Relaxed structures: ScMn6GaGe5

One point defect at a time was put into ScMn6GaGe5: Ge vacancy (site 1 of 4); Mn-on-Ge antisite (site 3 of 4). The perfect cell has 39 atoms. Its lattice was held, and the atoms relaxed.

ScMn6GaGe5 (P-6m2), spin-polarized, relaxed in r2SCAN:
{"group": "P-6m2", "cell": {"a": 5.107, "c": 8.175}, "sites": [["Ga", "1f", "2/3", "1/3", 0.5], ["Ge", "1c", "1/3", "2/3", 0], ["Ge", "1d", "1/3", "2/3", 0.5], ["Ge", "1e", "2/3", "1/3", 0], ["Ge", "2g", 0, 0, 0.3374], ["Mn", "6n", 0.0011, 0.5005, 0.2476], ["Sc", "1a", 0, 0, 0]]}

ScMn6GaGe5 (P-6m2), spin-polarized, relaxed in PBEsol:
{"group": "P-6m2", "cell": {"a": 5.024, "c": 8.046}, "sites": [["Ga", "1d", "1/3", "2/3", 0.5], ["Ge", "1c", "1/3", "2/3", 0], ["Ge", "1e", "2/3", "1/3", 0], ["Ge", "1f", "2/3", "1/3", 0.5], ["Ge", "2g", 0, 0, 0.3388], ["Mn", "6n", 0.5004, 0.0008, 0.2468], ["Sc", "1a", 0, 0, 0]]}

A neutral Ge vacancy (site 1 of 4) in ScMn6GaGe5 (P-6m2), 39-atom cell, spin-polarized, relaxed in r2SCAN:
{"group": "P-62m", "cell": {"a": 8.846, "c": 8.175}, "sites": [["Ga", "1b", 0, 0, 0.5], ["Ga", "2d", "1/3", "2/3", 0.5], ["Ge", "2c", "1/3", "2/3", 0], ["Ge", "3f", 0, 0.6771, 0], ["Ge", "3g", 0, 0.6651, 0.5], ["Ge", "6i", 0, 0.3326, 0.3363], ["Mn", "6i", 0, 0.8335, 0.2463], ["Mn", "12l", 0.1661, 0.6662, 0.2473], ["Sc", "3f", 0, 0.337, 0]]}

A neutral Ge vacancy (site 1 of 4) in ScMn6GaGe5 (P-6m2), 39-atom cell, spin-polarized, relaxed in PBEsol:
{"group": "P-62m", "cell": {"a": 8.702, "c": 8.046}, "sites": [["Ga", "1b", 0, 0, 0.5], ["Ga", "2d", "1/3", "2/3", 0.5], ["Ge", "2c", "1/3", "2/3", 0], ["Ge", "3f", 0, 0.3248, 0], ["Ge", "3g", 0, 0.3321, 0.5], ["Ge", "6i", 0, 0.6669, 0.3379], ["Mn", "6i", 0, 0.1641, 0.244], ["Mn", "12l", 0.1658, 0.4996, 0.2462], ["Sc", "3f", 0, 0.667, 0]]}

A neutral Mn-on-Ge antisite (site 3 of 4) in ScMn6GaGe5 (P-6m2), 39-atom cell, spin-polarized, relaxed in r2SCAN:
{"group": "P-62m", "cell": {"a": 8.846, "c": 8.175}, "sites": [["Ga", "3g", 0, 0.3209, 0.5], ["Ge", "1a", 0, 0, 0], ["Ge", "2c", "1/3", "2/3", 0], ["Ge", "2d", "1/3", "2/3", 0.5], ["Ge", "3f", 0, 0.3419, 0], ["Ge", "6i", 0, 0.6759, 0.338], ["Mn", "1b", 0, 0, 0.5], ["Mn", "6i", 0, 0.1689, 0.2363], ["Mn", "12l", 0.1657, 0.5038, 0.2496], ["Sc", "3f", 0, 0.6685, 0]]}

A neutral Mn-on-Ge antisite (site 3 of 4) in ScMn6GaGe5 (P-6m2), 39-atom cell, spin-polarized, relaxed in PBEsol:
{"group": "P-62m", "cell": {"a": 8.702, "c": 8.046}, "sites": [["Ga", "3g", 0, 0.6808, 0.5], ["Ge", "1a", 0, 0, 0], ["Ge", "2c", "1/3", "2/3", 0], ["Ge", "2d", "1/3", "2/3", 0.5], ["Ge", "3f", 0, 0.6665, 0], ["Ge", "6i", 0, 0.3281, 0.3403], ["Mn", "1b", 0, 0, 0.5], ["Mn", "6i", 0, 0.8365, 0.2429], ["Mn", "12l", 0.1667, 0.6667, 0.2475], ["Sc", "3f", 0, 0.3336, 0]]}
